Crystal record: LaAu2InO4 (C2/m)

LaAu2InO4 was built from LaCu2AlO4 (C2/m; itself made from CuAlO2 by substitution) by replacing Cu by Au, then replacing Al by In.

How was it computed?
The geometry is from HSE06 (VASP, 520 eV cutoff) under symmetry constraints. Single-point runs followed with G0W0@r2SCAN (VASP). Values from r2SCAN (VASP) follow a separate relaxation.

Computing times, on virtual CPUs of a shared AMD EPYC server
Method | k-points | One run
HSE06 (VASP) | 4×2×4 | 10 min on 16 CPUs
r2SCAN (VASP) | 8×5×8 | 5.1 min on 4 CPUs
r2SCAN+rVV10 (VASP) | 8×5×8 | 12 min on 2 CPUs
DSH (VASP) | 5×3×5 | 17 min on 16 CPUs
G0W0@r2SCAN (VASP) | 4×2×4 | 16 min on 16 CPUs
evGW0@PBEsol (VASP) | 4×2×4 | 25 min on 16 CPUs
One run is the wall time to compute the 8-atom cell from scratch, at fixed geometry with those k-points, plus any analysis of its bands, orbitals and charges, which differs between methods. One run of DSH (VASP) leaves out the run for its permittivity. Semilocal runs correct the energies, forces and stresses of HSE06 (VASP) for a coarse k-mesh, and a single run's time leaves them out.

A machine-learned potential finds that this structure, once disturbed, distorts and gains at least 5 meV per atom. The G0W0@r2SCAN gap is rough, as its basis and k-mesh aren't fully converged. The HSE06 k-mesh is coarse, which can put its gap about 0.1 eV off.

Where are the atoms?
data_LaAu2InO4
_symmetry_space_group_name_H-M 'C2/m'
_symmetry_Int_Tables_number 12
_cell_length_a 12.267
_cell_length_b 3.623
_cell_length_c 6.253
_cell_angle_alpha 90
_cell_angle_beta 99.88
_cell_angle_gamma 90
loop_
_atom_site_label
_atom_site_fract_x
_atom_site_fract_y
_atom_site_fract_z
O1 0.0818 0 0.2218
O2 0.4155 0 0.3301
In1 0 0 0.5
Au1 0.2492 0 0.2745
La1 0 0.5 0

La has 6 O at 2.39 to 2.46 Å; In has 6 O at 2.15 to 2.26 Å.

What does the calculation predict?
Property | HSE06 | G0W0@r2SCAN | r2SCAN
Band gap (eV) | 2.48 | 2.73 | 1.77
Formation energy (eV/atom) | −1.620 | n/a | −1.751
Volume per atom (Å³) | 17.11 | n/a | 17.15
Harmonic-mean electron mass (m_e) | n/a | n/a | 0.448

The self-consistent evGW0@PBEsol in the program VASP gives a band gap of 2.69 eV.

What is known of its stability?
At 0 K, the machine-learned potential SevenNet-l3i5 finds a vibration that is very soft or unstable.